Relaxed structures: Ta12Cr

Films of Ta12Cr with (10-11) faces were cut to different thicknesses. Each has the bulk's composition, and bare surfaces. The in-plane lattice was held at the bulk's, and all atoms relaxed.

Ta12Cr (R-3m), relaxed in r2SCAN:
{"group": "R-3m", "cell": {"a": 5.421, "c": 27.703}, "sites": [["Cr", "3a", 0, 0, 0], ["Ta", "6c", 0, 0, 0.1674], ["Ta", "6c", 0, 0, 0.3521], ["Ta", "6c", 0, 0, 0.4542], ["Ta", "18h", 0.0004, 0.5002, 0.4071]]}

Ta12Cr (R-3m), relaxed in PBEsol:
{"group": "R-3m", "cell": {"a": 5.384, "c": 27.56}, "sites": [["Cr", "3a", 0, 0, 0], ["Ta", "6c", 0, 0, 0.1675], ["Ta", "6c", 0, 0, 0.3517], ["Ta", "6c", 0, 0, 0.4542], ["Ta", "18h", 0.0005, 0.5002, 0.4074]]}

The (10-11) surface of Ta12Cr (R-3m), 4.6 Å film, relaxed in r2SCAN:
13
Lattice="9.7504 -0.0019 0 -1.5061 5.2078 0 0 0 17.1777" pbc="T T F"
Ta 6.572 1.901 6.948
Ta 4.38 4.088 7.145
Ta 7.076 4.868 7.356
Ta 1.037 1.676 7.776
Ta 0.265 4.344 7.776
Ta 4.042 1.169 8.024
Cr 8.245 2.384 8.589
Ta 2.697 3.602 9.154
Ta 6.474 0.427 9.402
Ta 5.703 3.095 9.402
Ta 7.908 5.109 9.821
Ta 2.359 0.682 10.032
Ta 0.168 2.87 10.23

The (10-11) surface of Ta12Cr (R-3m), 4.6 Å film, relaxed in PBEsol:
13
Lattice="9.6982 0.0023 0 -1.4958 5.1723 0 0 0 17.1777" pbc="T T F"
Ta 6.527 1.888 6.978
Ta 4.367 4.065 7.167
Ta 7.038 4.838 7.369
Ta 1.033 1.672 7.755
Ta 0.27 4.31 7.755
Ta 4.026 1.164 8.029
Cr 8.202 2.372 8.589
Ta 2.68 3.577 9.149
Ta 6.435 0.431 9.423
Ta 5.672 3.07 9.423
Ta 7.87 5.078 9.809
Ta 2.338 0.676 10.011
Ta 0.178 2.854 10.2

The (10-11) surface of Ta12Cr (R-3m), 9.2 Å film, relaxed in r2SCAN:
26
Lattice="9.7504 -0.0019 0 -1.5061 5.2078 0 0 0 21.7774" pbc="T T F"
Ta 6.381 1.845 6.712
Ta 4.183 4.031 7.043
Ta 6.984 4.841 7.26
Ta 0.994 1.634 7.933
Ta 0.207 4.357 7.933
Ta 3.937 1.139 8.123
Cr 8.167 2.362 8.395
Ta 6.528 0.489 9.181
Ta 5.781 3.071 9.181
Ta 2.865 3.65 9.484
Ta 7.71 5.051 10.123
Ta 0.112 2.854 10.227
Ta 2.136 0.618 10.515
Ta 4.604 1.331 11.263
Ta 5.122 4.303 11.551
Ta 7.275 2.104 11.654
Ta 2.369 3.507 12.293
Ta 0.212 1.46 12.597
Ta -0.548 4.086 12.597
Cr 6.817 4.793 13.382
Ta 2.803 0.811 13.655
Ta 5.746 0.316 13.844
Ta 5.027 2.8 13.844
Ta 8 2.314 14.518
Ta 1.051 3.126 14.735
Ta 0.359 0.104 15.065

The (10-11) surface of Ta12Cr (R-3m), 9.2 Å film, relaxed in PBEsol:
26
Lattice="9.6982 0.0023 0 -1.4958 5.1723 0 0 0 21.7774" pbc="T T F"
Ta 6.362 1.84 6.753
Ta 4.162 4.006 7.088
Ta 6.977 4.82 7.305
Ta 0.996 1.629 7.955
Ta 0.216 4.326 7.955
Ta 3.913 1.132 8.155
Cr 8.132 2.352 8.417
Ta 6.491 0.486 9.199
Ta 5.749 3.053 9.199
Ta 2.85 3.627 9.501
Ta 7.665 5.019 10.135
Ta 0.128 2.839 10.235
Ta 2.128 0.615 10.525
Ta 4.577 1.324 11.253
Ta 5.081 4.272 11.542
Ta 7.242 2.094 11.642
Ta 2.359 3.485 12.277
Ta 0.213 1.453 12.578
Ta -0.54 4.058 12.578
Cr 6.776 4.762 13.36
Ta 2.791 0.807 13.623
Ta 5.709 0.31 13.823
Ta 4.993 2.785 13.823
Ta 7.93 2.293 14.473
Ta 1.046 3.105 14.69
Ta 0.343 0.099 15.024

The (10-11) surface of Ta12Cr (R-3m), 13.8 Å film, relaxed in r2SCAN:
39
Lattice="9.7504 -0.0019 0 -1.5061 5.2078 0 0 0 26.3771" pbc="T T F"
Ta 6.341 1.834 6.677
Ta 4.136 4.018 7.012
Ta 6.955 4.833 7.234
Ta 0.941 1.625 7.942
Ta 0.157 4.336 7.942
Ta 3.872 1.12 8.098
Cr 8.147 2.356 8.398
Ta 6.475 0.477 9.117
Ta 5.73 3.052 9.117
Ta 2.777 3.625 9.477
Ta 7.676 5.041 10.117
Ta 0.069 2.842 10.285
Ta 2.087 0.604 10.518
Ta 4.505 1.303 11.221
Ta 5.029 4.276 11.405
Ta 7.227 2.09 11.587
Ta 2.326 3.494 12.417
Ta 0.191 1.465 12.663
Ta -0.562 4.071 12.663
Cr 6.739 4.771 13.189
Ta 5.797 0.264 13.714
Ta 5.043 2.871 13.714
Ta 2.908 0.841 13.96
Ta 7.757 2.243 14.79
Ta 0.205 0.059 14.972
Ta 0.729 3.033 15.156
Ta 3.147 3.732 15.859
Ta 5.165 1.494 16.092
Ta 5.803 4.5 16.26
Ta 2.458 0.711 16.9
Ta 9.255 1.281 17.26
Ta 8.51 3.856 17.26
Cr 6.838 1.978 17.979
Ta 1.363 3.216 18.279
Ta 5.077 -0.001 18.435
Ta 4.293 2.711 18.435
Ta 6.524 4.708 19.143
Ta 1.098 0.318 19.365
Ta 8.643 2.5 19.7

The (10-11) surface of Ta12Cr (R-3m), 13.8 Å film, relaxed in PBEsol:
39
Lattice="9.6982 0.0023 0 -1.4958 5.1723 0 0 0 26.3771" pbc="T T F"
Ta 6.352 1.837 6.732
Ta 4.129 3.996 7.076
Ta 6.968 4.817 7.296
Ta 0.959 1.624 7.985
Ta 0.182 4.31 7.985
Ta 3.859 1.116 8.154
Cr 8.122 2.349 8.434
Ta 6.45 0.478 9.147
Ta 5.709 3.039 9.147
Ta 2.767 3.603 9.516
Ta 7.638 5.011 10.156
Ta 0.084 2.827 10.315
Ta 2.081 0.602 10.551
Ta 4.487 1.298 11.219
Ta 4.995 4.247 11.411
Ta 7.209 2.085 11.597
Ta 2.31 3.471 12.418
Ta 0.194 1.459 12.676
Ta -0.553 4.042 12.676
Cr 6.705 4.742 13.189
Ta 5.761 0.267 13.701
Ta 5.014 2.85 13.701
Ta 2.898 0.838 13.959
Ta 7.697 2.226 14.78
Ta 0.213 0.062 14.966
Ta 0.721 3.011 15.158
Ta 3.127 3.707 15.827
Ta 5.124 1.482 16.062
Ta 5.773 4.472 16.221
Ta 2.441 0.706 16.861
Ta 9.197 1.272 17.23
Ta 8.457 3.833 17.23
Cr 6.784 1.962 17.943
Ta 1.35 3.193 18.223
Ta 4.249 2.684 18.392
Ta 3.53 5.171 18.392
Ta 6.443 4.666 19.081
Ta 1.079 0.312 19.301
Ta 8.555 2.474 19.646
